Relaxed structures: SnPtSe4

In a sheet of SnPtSe4, every Sn atom was replaced by Zr or Hf. Each began in the structure of SnPtSe4, and the atoms and the in-plane lattice relaxed within its symmetry.

A sheet of SnPtSe4, relaxed in PBE (GPAW):
12
Lattice="6.5662 0 0 0 7.6012 0 0 0 15.9712" pbc="T T F"
Se 0.658 1.109 6.476
Se 3.941 6.492 6.476
Se 3.748 2.961 6.589
Se 0.465 4.64 6.589
Sn 4.925 0.925 7.986
Pt 1.642 2.883 7.986
Pt 4.925 4.718 7.986
Sn 1.642 6.677 7.986
Se 6.101 2.961 9.382
Se 2.818 4.64 9.382
Se 2.626 1.109 9.495
Se 5.909 6.492 9.495

A sheet of ZrPtSe4, relaxed in PBE (GPAW):
12
Lattice="6.4966 0 0 0 7.2154 0 0 0 16.0566" pbc="T T F"
Se 0.495 0.931 6.358
Se 3.744 6.284 6.358
Se 3.755 2.831 6.631
Se 0.507 4.384 6.631
Zr 4.872 0.74 8.028
Pt 1.624 2.591 8.028
Pt 4.872 4.624 8.028
Zr 1.624 6.476 8.028
Se 5.99 2.831 9.426
Se 2.741 4.384 9.426
Se 2.753 0.931 9.699
Se 6.001 6.284 9.699

A sheet of HfPtSe4, relaxed in PBE (GPAW):
12
Lattice="6.4817 0 0 0 7.2328 0 0 0 16.0508" pbc="T T F"
Se 0.496 0.933 6.375
Se 3.737 6.3 6.375
Se 3.75 2.825 6.629
Se 0.509 4.408 6.629
Hf 4.861 0.761 8.025
Pt 1.62 2.615 8.025
Pt 4.861 4.618 8.025
Hf 1.62 6.472 8.025
Se 5.973 2.825 9.421
Se 2.732 4.408 9.421
Se 2.745 0.933 9.676
Se 5.986 6.3 9.676
